SrSc2TiO6 (Pmc21)

The starting structure is that of GdScO3 (Pnma), with Gd replaced by equal parts of Sr and Ti in one ordered arrangement.

The DFT code relaxed the cell in PBEsol, with the DFT code's soft PAW datasets, plane waves to 420 eV, Gaussian smearing of 0.1 eV. That geometry also served for the hybrid HSE06. A copy was also relaxed with the machine-learned potential MACE-MPA-0.

Computing times, on virtual CPUs of a shared Intel Xeon (Granite Rapids) server
Method | k-points | One run
PBEsol | 4×6×5 | 81 s on 1 CPU
r2SCAN | 4×6×5 | 2.6 min on 1 CPU
HSE06 | 2×3×3 | 3.9 min on 2 CPUs
MACE-MPA-0 | n/a | under 1 s on 1 CPU
One run is the wall time to compute the 20-atom cell from scratch, at fixed geometry with those k-points, plus any analysis of its bands, orbitals and charges, which differs between methods.

A machine-learned potential finds that this structure, once disturbed, distorts and gains at least 69 meV per atom.

{"space_group": "Pmc21 (No. 26)", "abc_angstrom": [7.909, 5.253, 5.576], "angles": [90, 90, 90], "sites": [["O", "4c", 0.3438, 0.4157, 0.3376], ["O", "4c", 0.2494, 0.1014, 0.6666], ["O", "2a", 0, 0.2948, 0.0242], ["O", "2b", 0.5, 0.0907, 0.9213], ["Sc", "4c", 0.2631, 0.25, 0.0081], ["Ti", "2b", 0.5, 0.2275, 0.5591], ["Sr", "2a", 0, 0.2373, 0.4709]]}

Sr has 4 O at 2.37 to 2.51 Å; Sc has 6 O at 2.05 to 2.13 Å; Ti has 6 O at 1.84 to 2.17 Å.

Method | Band gap (eV) | Formation energy (eV/atom) | Volume per atom (Å³)
PBEsol | 2.28 | −3.225 | 11.58
HSE06 | 3.80 | n/a | n/a
MACE-MPA-0 | n/a | −3.271 | 12.52

In PBEsol the gap is indirect; the valence edge is mainly O p; the conduction edge is mainly Ti d. The force field rigid-ion Morse has no result, as it relaxes the crystal to another structure.

At 0 K, MACE-MPA-0 finds it unstable, with imaginary vibration at the zone centre (down to 133i cm⁻¹).